Relaxed structures: Ca2AsI

Films of Ca2AsI with (11-20) faces were cut to different thicknesses. Each has the bulk's composition, and bare surfaces. The in-plane lattice was held at the bulk's, and all atoms relaxed.

Ca2AsI (R-3m), relaxed in HSE06:
{"group": "R-3m", "cell": {"a": 4.395, "c": 22.427}, "sites": [["As", "3a", 0, 0, 0], ["Ca", "6c", 0, 0, 0.2691], ["I", "3b", 0, 0, 0.5]]}

Ca2AsI (R-3m), relaxed in r2SCAN+rVV10:
{"group": "R-3m", "cell": {"a": 4.361, "c": 22.166}, "sites": [["As", "3a", 0, 0, 0], ["Ca", "6c", 0, 0, 0.2683], ["I", "3b", 0, 0, 0.5]]}

The (11-20) surface of Ca2AsI (R-3m), 4.3 Å film, relaxed in HSE06:
8
Lattice="7.8945 0.0064 0 -2.4526 7.2064 0 0 0 15.1644" pbc="T T F"
I 3.947 0.003 6.28
As -1.226 3.603 6.508
Ca 1.007 1.902 6.889
Ca 4.435 5.311 6.889
Ca 5.661 1.708 8.276
Ca -0.219 5.505 8.276
As 0 0 8.657
I 2.721 3.606 8.884

The (11-20) surface of Ca2AsI (R-3m), 4.3 Å film, relaxed in PBEsol:
8
Lattice="7.7566 -0.0001 0 -2.4156 7.0977 0 0 0 15.1644" pbc="T T F"
I 3.878 0 6.294
As -1.208 3.549 6.515
Ca 1.009 1.854 6.871
Ca 4.332 5.244 6.871
Ca 5.539 1.695 8.293
Ca -0.198 5.403 8.293
As 0 0 8.649
I 2.67 3.549 8.871

The (11-20) surface of Ca2AsI (R-3m), 4.3 Å film, relaxed in r2SCAN:
8
Lattice="7.8735 0.0065 0 -2.4461 7.1871 0 0 0 15.1644" pbc="T T F"
I 3.937 0.003 6.275
As -1.223 3.594 6.529
Ca 1.014 1.896 6.879
Ca 4.413 5.298 6.879
Ca 5.636 1.704 8.286
Ca -0.209 5.489 8.286
As 0 0 8.635
I 2.714 3.597 8.889

The (11-20) surface of Ca2AsI (R-3m), 4.3 Å film, relaxed in r2SCAN+rVV10:
8
Lattice="7.8058 -0.003 0 -2.4336 7.1505 0 0 0 15.1644" pbc="T T F"
I 3.903 -0.001 6.276
As -1.217 3.575 6.518
Ca 1.014 1.872 6.865
Ca 4.358 5.275 6.865
Ca 5.575 1.7 8.299
Ca -0.203 5.447 8.299
As 0 0 8.646
I 2.686 3.574 8.888

The (11-20) surface of Ca2AsI (R-3m), 6.5 Å film, relaxed in HSE06:
12
Lattice="7.8945 0.0064 0 -2.4526 7.2064 0 0 0 17.3288" pbc="T T F"
I 3.947 0.003 6.478
As -1.226 3.603 6.457
Ca 0.897 1.847 6.663
Ca 4.545 5.366 6.663
As 0 0 8.664
Ca 5.637 1.927 8.664
I 2.721 3.606 8.664
Ca -0.195 5.286 8.664
Ca 0.897 1.847 10.666
Ca 4.545 5.366 10.666
I 3.947 0.003 10.851
As -1.226 3.603 10.872

The (11-20) surface of Ca2AsI (R-3m), 6.5 Å film, relaxed in PBEsol:
12
Lattice="7.7566 -0.0001 0 -2.4156 7.0977 0 0 0 17.3288" pbc="T T F"
I 3.878 0 6.515
As -1.208 3.549 6.482
Ca 0.909 1.805 6.675
Ca 4.432 5.293 6.675
As 0 0 8.664
Ca 5.524 1.893 8.664
I 2.67 3.549 8.664
Ca -0.183 5.205 8.664
Ca 0.909 1.805 10.654
Ca 4.432 5.293 10.654
I 3.878 0 10.814
As -1.208 3.549 10.847

The (11-20) surface of Ca2AsI (R-3m), 6.5 Å film, relaxed in r2SCAN:
12
Lattice="7.8735 0.0065 0 -2.4461 7.1871 0 0 0 17.3288" pbc="T T F"
I 3.937 0.003 6.474
As -1.223 3.594 6.475
Ca 0.904 1.838 6.662
Ca 4.523 5.355 6.662
As 0 0 8.664
Ca 5.619 1.917 8.664
I 2.714 3.597 8.664
Ca -0.191 5.277 8.664
Ca 0.904 1.838 10.667
Ca 4.523 5.355 10.667
I 3.937 0.003 10.855
As -1.223 3.594 10.854

The (11-20) surface of Ca2AsI (R-3m), 6.5 Å film, relaxed in r2SCAN+rVV10:
12
Lattice="7.8058 -0.003 0 -2.4336 7.1505 0 0 0 17.3288" pbc="T T F"
I 3.903 -0.001 6.488
As -1.217 3.575 6.471
Ca 0.911 1.819 6.655
Ca 4.461 5.329 6.655
As 0 0 8.664
Ca 5.564 1.902 8.664
I 2.686 3.574 8.664
Ca -0.192 5.245 8.664
Ca 0.911 1.819 10.673
Ca 4.461 5.329 10.673
I 3.903 -0.001 10.841
As -1.217 3.575 10.858

The (11-20) surface of Ca2AsI (R-3m), 8.7 Å film, relaxed in HSE06:
16
Lattice="7.8945 0.0064 0 -2.4526 7.2064 0 0 0 19.4933" pbc="T T F"
As -1.226 3.603 6.407
I 3.947 0.003 6.5
Ca 0.942 1.848 6.716
Ca 4.5 5.364 6.716
Ca 5.692 1.932 8.519
Ca -0.25 5.28 8.519
As 0 0 8.65
I 2.721 3.606 8.683
I 3.947 0.003 10.811
As -1.226 3.603 10.843
Ca 0.976 1.677 10.974
Ca 4.466 5.536 10.974
Ca 5.727 1.761 12.777
Ca -0.285 5.452 12.777
I 2.721 3.606 12.994
As 0 0 13.087

The (11-20) surface of Ca2AsI (R-3m), 8.7 Å film, relaxed in PBEsol:
16
Lattice="7.7566 -0.0001 0 -2.4156 7.0977 0 0 0 19.4933" pbc="T T F"
I 3.878 0 6.541
As -1.208 3.549 6.452
Ca 0.951 1.809 6.746
Ca 4.39 5.289 6.746
Ca 5.572 1.896 8.543
Ca -0.231 5.202 8.543
As 0 0 8.669
I 2.67 3.549 8.724
I 3.878 0 10.769
As -1.208 3.549 10.825
Ca 0.977 1.653 10.95
Ca 4.364 5.445 10.95
Ca 5.598 1.74 12.747
Ca -0.257 5.358 12.747
As 0 0 13.041
I 2.67 3.549 12.952

The (11-20) surface of Ca2AsI (R-3m), 8.7 Å film, relaxed in r2SCAN:
16
Lattice="7.8735 0.0065 0 -2.4461 7.1871 0 0 0 19.4933" pbc="T T F"
As -1.223 3.594 6.433
I 3.937 0.003 6.494
Ca 0.948 1.84 6.716
Ca 4.479 5.354 6.716
Ca 5.671 1.923 8.529
Ca -0.244 5.27 8.529
As 0 0 8.648
I 2.714 3.597 8.693
I 3.937 0.003 10.801
As -1.223 3.594 10.845
Ca 0.979 1.677 10.964
Ca 4.448 5.517 10.964
Ca 5.702 1.76 12.777
Ca -0.275 5.433 12.777
I 2.714 3.597 12.999
As 0 0 13.061

The (11-20) surface of Ca2AsI (R-3m), 8.7 Å film, relaxed in r2SCAN+rVV10:
16
Lattice="7.8058 -0.003 0 -2.4336 7.1505 0 0 0 19.4933" pbc="T T F"
As -1.217 3.575 6.432
I 3.903 -0.001 6.507
Ca 0.954 1.822 6.714
Ca 4.418 5.325 6.714
Ca 5.612 1.908 8.537
Ca -0.24 5.24 8.537
As 0 0 8.653
I 2.686 3.574 8.713
I 3.903 -0.001 10.78
As -1.217 3.575 10.84
Ca 0.977 1.664 10.957
Ca 4.396 5.483 10.957
Ca 5.635 1.75 12.78
Ca -0.263 5.398 12.78
I 2.686 3.574 12.987
As 0 0 13.061

The (11-20) surface of Ca2AsI (R-3m), 10.8 Å film, relaxed in HSE06:
20
Lattice="7.8945 0.0064 0 -2.4526 7.2064 0 0 0 21.6577" pbc="T T F"
As -1.226 3.603 6.402
I 3.947 0.003 6.474
Ca 0.935 1.863 6.67
Ca 4.507 5.35 6.67
As 0 0 8.596
Ca 5.67 1.941 8.553
Ca -0.228 5.272 8.553
I 2.721 3.606 8.687
I 3.947 0.003 10.829
Ca 0.9 1.66 10.829
As -1.226 3.603 10.829
Ca 4.542 5.553 10.829
I 2.721 3.606 12.971
As 0 0 13.061
Ca 5.67 1.941 13.105
Ca -0.228 5.272 13.105
Ca 0.935 1.863 14.988
Ca 4.507 5.35 14.988
I 3.947 0.003 15.184
As -1.226 3.603 15.256

The (11-20) surface of Ca2AsI (R-3m), 10.8 Å film, relaxed in PBEsol:
20
Lattice="7.7566 -0.0001 0 -2.4156 7.0977 0 0 0 21.6577" pbc="T T F"
I 3.878 0 6.539
As -1.208 3.549 6.462
Ca 0.945 1.823 6.714
Ca 4.396 5.275 6.714
As 0 0 8.629
Ca 5.553 1.904 8.592
Ca -0.213 5.194 8.592
I 2.67 3.549 8.736
I 3.878 0 10.829
Ca 0.912 1.639 10.829
As -1.208 3.549 10.829
Ca 4.429 5.459 10.829
I 2.67 3.549 12.922
As 0 0 13.028
Ca 5.553 1.904 13.066
Ca -0.213 5.194 13.066
Ca 0.945 1.823 14.944
Ca 4.396 5.275 14.944
I 3.878 0 15.119
As -1.208 3.549 15.195

The (11-20) surface of Ca2AsI (R-3m), 10.8 Å film, relaxed in r2SCAN:
20
Lattice="7.8735 0.0065 0 -2.4461 7.1871 0 0 0 21.6577" pbc="T T F"
As -1.223 3.594 6.428
I 3.937 0.003 6.474
Ca 0.942 1.853 6.674
Ca 4.485 5.34 6.674
As 0 0 8.602
Ca 5.65 1.932 8.563
Ca -0.223 5.262 8.563
I 2.714 3.597 8.695
I 3.937 0.003 10.829
Ca 0.905 1.658 10.829
As -1.223 3.594 10.829
Ca 4.522 5.535 10.829
I 2.714 3.597 12.962
As 0 0 13.056
Ca 5.65 1.932 13.095
Ca -0.223 5.262 13.095
Ca 0.942 1.853 14.984
Ca 4.485 5.34 14.984
I 3.937 0.003 15.184
As -1.223 3.594 15.23

The (11-20) surface of Ca2AsI (R-3m), 10.8 Å film, relaxed in r2SCAN+rVV10:
20
Lattice="7.8058 -0.003 0 -2.4336 7.1505 0 0 0 21.6577" pbc="T T F"
As -1.217 3.575 6.432
I 3.903 -0.001 6.497
Ca 0.948 1.835 6.675
Ca 4.424 5.312 6.675
As 0 0 8.61
Ca 5.593 1.915 8.574
Ca -0.221 5.232 8.574
I 2.686 3.574 8.718
I 3.903 -0.001 10.829
Ca 0.911 1.649 10.829
As -1.217 3.575 10.829
Ca 4.461 5.499 10.829
I 2.686 3.574 12.94
As 0 0 13.048
Ca 5.593 1.915 13.084
Ca -0.221 5.232 13.084
Ca 0.948 1.835 14.982
Ca 4.424 5.312 14.982
I 3.903 -0.001 15.161
As -1.217 3.575 15.225
